Relaxed structures: MgBeGe2P4

In MgBeGe2P4, a fraction x of the P atoms was replaced by As. Every composition used one cell of 8 atoms with 4 of these sites, and the atoms and the lattice relaxed.

MgBeGe2P4 (I-4), relaxed in PBEsol (our DFT code):
{"group": "I-4", "cell": {"a": 5.405, "c": 10.698}, "sites": [["Be", "2d", 0, 0.5, 0.75], ["Ge", "2b", 0, 0, 0.5], ["Ge", "2c", 0, 0.5, 0.25], ["Mg", "2a", 0, 0, 0], ["P", "8g", 0.2259, 0.2505, 0.6349]]}

MgBeGe2P4 (I-4), relaxed in optPBE-vdW (VASP):
{"group": "I-4", "cell": {"a": 5.471, "c": 10.847}, "sites": [["Be", "2d", 0, 0.5, 0.75], ["Ge", "2b", 0, 0, 0.5], ["Ge", "2c", 0, 0.5, 0.25], ["Mg", "2a", 0, 0, 0], ["P", "8g", 0.2271, 0.2524, 0.6341]]}

MgBeGe2P4 (I-4), relaxed in PBEsol+D3 (GPAW):
{"group": "I-4", "cell": {"a": 5.377, "c": 10.658}, "sites": [["Be", "2d", 0, 0.5, 0.75], ["Ge", "2b", 0, 0, 0.5], ["Ge", "2c", 0, 0.5, 0.25], ["Mg", "2a", 0, 0, 0], ["P", "8g", 0.2262, 0.2517, 0.6348]]}

MgBeGe2AsP3 (P1), relaxed in r2SCAN (our DFT code):
8
Lattice="-2.7506 -2.7378 5.4262 2.7255 2.7095 5.3992 -2.7417 2.754 -5.4135" pbc="T T T"
P -4 1.374 -1.459
Ge -2.779 2.706 0.014
Mg -5.438 0.053 0.062
P -1.407 1.479 1.445
Ge -2.728 -0.032 2.702
Be -0.061 2.76 2.658
As 1.243 1.38 3.962
P -1.377 1.213 6.862

MgBeGe2As2P2 (C2), relaxed in optPBE-vdW (VASP):
{"group": "C2", "cell": {"a": 7.841, "b": 11.125, "c": 5.548, "beta": 134.27}, "sites": [["As", "4c", 0.2292, 0.6344, 0.9653], ["Be", "2b", 0, 0.7591, 0.5], ["Ge", "2a", 0, 0.497, 0], ["Ge", "2b", 0, 0.2517, 0.5], ["Mg", "2a", 0, 0.9897, 0], ["P", "4c", 0.2475, 0.3668, 0.4735]]}

MgBeGe2As2P2 (C2), relaxed in PBEsol+D3 (GPAW):
{"group": "C2", "cell": {"a": 7.688, "b": 10.889, "c": 5.433, "beta": 134.18}, "sites": [["As", "4c", 0.2287, 0.6351, 0.9656], ["Be", "2b", 0, 0.7587, 0.5], ["Ge", "2a", 0, 0.4978, 0], ["Ge", "2b", 0, 0.2514, 0.5], ["Mg", "2a", 0, 0.9895, 0], ["P", "4c", 0.2458, 0.3662, 0.4708]]}

MgBeGe2As2P2 (C2), relaxed in r2SCAN (our DFT code):
{"group": "C2", "cell": {"a": 7.77, "b": 10.951, "c": 5.497, "beta": 134.35}, "sites": [["As", "4c", 0.2296, 0.6345, 0.9713], ["Be", "2b", 0, 0.7577, 0.5], ["Ge", "2a", 0, 0.4972, 0], ["Ge", "2b", 0, 0.252, 0.5], ["Mg", "2a", 0, 0.9908, 0], ["P", "4c", 0.2441, 0.3667, 0.4706]]}

MgBeGe2As3P (P1), relaxed in r2SCAN (our DFT code):
8
Lattice="-2.7789 -2.7918 5.5152 2.804 2.8211 5.5426 -2.7878 2.7757 -5.5279" pbc="T T T"
As -4.05 1.383 -1.471
As -1.348 1.528 1.484
Ge -2.804 0.033 2.769
Be 0.063 2.767 2.815
P 1.279 1.395 4.049
Ge 0.039 0.051 5.513
Mg 2.749 2.785 5.492
As -1.399 1.308 7.01

MgBeGe2As4 (I-4), relaxed in PBEsol (our DFT code):
{"group": "I-4", "cell": {"a": 5.616, "c": 11.172}, "sites": [["As", "8g", 0.227, 0.255, 0.6343], ["Be", "2d", 0, 0.5, 0.75], ["Ge", "2b", 0, 0, 0.5], ["Ge", "2c", 0, 0.5, 0.25], ["Mg", "2a", 0, 0, 0]]}

MgBeGe2As4 (I-4), relaxed in optPBE-vdW (VASP):
{"group": "I-4", "cell": {"a": 5.706, "c": 11.382}, "sites": [["As", "8g", 0.228, 0.2577, 0.6335], ["Be", "2d", 0, 0.5, 0.75], ["Ge", "2b", 0, 0, 0.5], ["Ge", "2c", 0, 0.5, 0.25], ["Mg", "2a", 0, 0, 0]]}

MgBeGe2As4 (I-4), relaxed in PBEsol+D3 (GPAW):
{"group": "I-4", "cell": {"a": 5.579, "c": 11.113}, "sites": [["As", "8g", 0.2273, 0.2559, 0.6342], ["Be", "2d", 0, 0.5, 0.75], ["Ge", "2b", 0, 0, 0.5], ["Ge", "2c", 0, 0.5, 0.25], ["Mg", "2a", 0, 0, 0]]}
